Crystal record: V3Mo (Cmcm)

The starting structure is a calculated one from the Open Quantum Materials Database.

How was it computed?
We optimised the atoms and lattice with plane-wave r2SCAN in our DFT code, keeping the symmetry. For comparison we relaxed it with PBEsol (our DFT code).

Computing times, on virtual CPUs of a shared AMD EPYC server
Method | k-points | One run
r2SCAN (our DFT code) | 8×8×9 | 72 s on 1 CPU
PBEsol (our DFT code) | 8×8×9 | 50 s on 1 CPU
OFR2 (VASP) | 8×8×9 | not given
TPSS (VASP) | 8×8×9 | not given
HSE06 (our DFT code) | 7×7×7 | 88 s on 6 CPUs
PBEsol+DMFT (w2dynamics) | 8×8×8 | not given
One run is the wall time to compute the 8-atom cell from scratch, at fixed geometry with those k-points, plus any analysis of its bands, orbitals and charges, which differs between methods. DMFT's k-points and times are for primitive cells, which can have fewer atoms, and one run covers its bands and all the iterations of its loop.

The resistivity is only the part that phonons cause in a perfect, ordered crystal, by the Boltzmann equation with harmonic phonons and no thermal expansion. In tests, half of 74 compounds measured 1.1 to 2 times r2SCAN's value, or 1.2 to 2.1 times PBEsol's, in part from their defects. A quarter measured more, carbides often several times as much, and a few about a third less than was computed. With a mean free path under about 3 nm a real metal's resistivity begins to saturate. That is left out, and may be why PBEsol puts titanium's and vanadium's about 25% high. Vanadium's is 60% high in r2SCAN, which makes its coupling too strong. The mean over directions is the inverse of the mean conductivity, and is near a polycrystal's value.

Where are the atoms?
data_V3Mo
_symmetry_space_group_name_H-M 'Cmcm'
_symmetry_Int_Tables_number 63
_cell_length_a 6.047
_cell_length_b 8.474
_cell_length_c 4.307
_cell_angle_alpha 90
_cell_angle_beta 90
_cell_angle_gamma 90
loop_
_atom_site_label
_atom_site_fract_x
_atom_site_fract_y
_atom_site_fract_z
V1 0 0.1182 0.75
V2 0.2506 0.1244 0.25
Mo1 0 0.3708 0.25

What is known of its stability?
At 0 K, r2SCAN finds no imaginary vibration in a supercell of 96 atoms.

What does the calculation predict?
Property | r2SCAN | PBEsol
Formation energy (eV/atom) | −0.076 | −0.073
Volume per atom (Å³) | 13.80 | 13.49
Resistivity from phonons at 300 K (mean over directions), in μΩ cm | 26.0 | 21.2
Bulk modulus (GPa) | n/a | 218

It has no band gap in r2SCAN, and the states at the Fermi level are mainly V d. It has none in HSE06 either. Dynamical mean-field theory (PBEsol+DMFT in w2dynamics; U = 3.2 eV and J = 0.53 eV on Mo d; U = 4.9 eV and J = 0.64 eV on V d) describes the paramagnet at 600 K. Such results depend on U and J. The paramagnet is a Fermi liquid. It has a mass enhancement of 1.3 and no large unscreened d moment.